Tetragonal HfGaAs from first principles

This crystal was modelled from TaGaAs (P4/nmm) by replacing Ta by Hf.

Method
The geometry is from r2SCAN (our DFT code, 500 eV cutoff) under symmetry constraints. Values from PBEsol (our DFT code) follow a separate relaxation.

Computing times, on virtual CPUs of a shared AMD EPYC server
Method | k-points | One run
r2SCAN (our DFT code) | 10×10×5 | 45 s on 1 CPU
PBEsol (our DFT code) | 10×10×5 | 39 s on 1 CPU
mBEEF (VASP) | 10×10×5 | not given
r2SCAN+SOC (our DFT code) | 10×10×5 | 92 s on 2 CPUs
HSE06 (our DFT code) | 8×8×4 | 64 s on 4 CPUs
HSE12s (our DFT code) | 8×8×4 | 1.7 min on 4 CPUs
One run is the wall time to compute the 6-atom cell from scratch, at fixed geometry with those k-points, plus any analysis of its bands, orbitals and charges, which differs between methods.

The plasma energy is the unscreened one, from the bands' slopes on the Fermi surface, which was sampled on a fine grid of its own, and not on the k-mesh. It is not the plasmon's energy, which is shifted by transitions between bands. Among metals that have been measured, Drude fits to optical data mostly come within 10% of such values for simple and noble metals. They are up to about 40% lower for transition metals and their compounds, and lower still for strongly correlated ones. The mean over directions is a root mean square. Spin-orbit coupling can matter with Hf: in tests on metals with 5d elements, it lowered the plasma energy by 5% typically and 17% at most. The resistivity is only the part that phonons cause in a perfect, ordered crystal, by the Boltzmann equation with harmonic phonons and no thermal expansion. In tests, half of 74 compounds measured 1.1 to 2 times r2SCAN's value, or 1.2 to 2.1 times PBEsol's, in part from their defects. A quarter measured more, carbides often several times as much, and a few about a third less than was computed. Spin-orbit coupling is left out, and can matter with Hf: in tests with Ta, W, Re, Ir and Pt, leaving it out put the resistivity 4 to 36% low. The mean over directions is the inverse of the mean conductivity, and is near a polycrystal's value.

Structure
The crystal is tetragonal, P4/nmm (No. 129, origin choice 1), with a = 3.729 Å, c = 8.073 Å. Its sites are Ga 2a (0, 0, 0); As 2c (0, 1/2, 0.359); Hf 2c (1/2, 0, 0.286).

Properties
Method | Formation energy (eV/atom) | Volume per atom (Å³) | Resistivity from phonons at 300 K (mean over directions), in μΩ cm | Drude plasma energy (mean over directions), in eV
r2SCAN | −0.651 | 18.71 | 37.5 | 5.87
PBEsol | −0.624 | 18.23 | 30.3 | 5.89

It has no band gap in r2SCAN, and the states at the Fermi level are mainly Hf d and Ga p. It has none in HSE06 or HSE12s either.

Stability
At 0 K, r2SCAN finds no imaginary vibration in a supercell of 192 atoms, though the machine-learned potential PET-OMat-S finds a vibration that is very soft or unstable.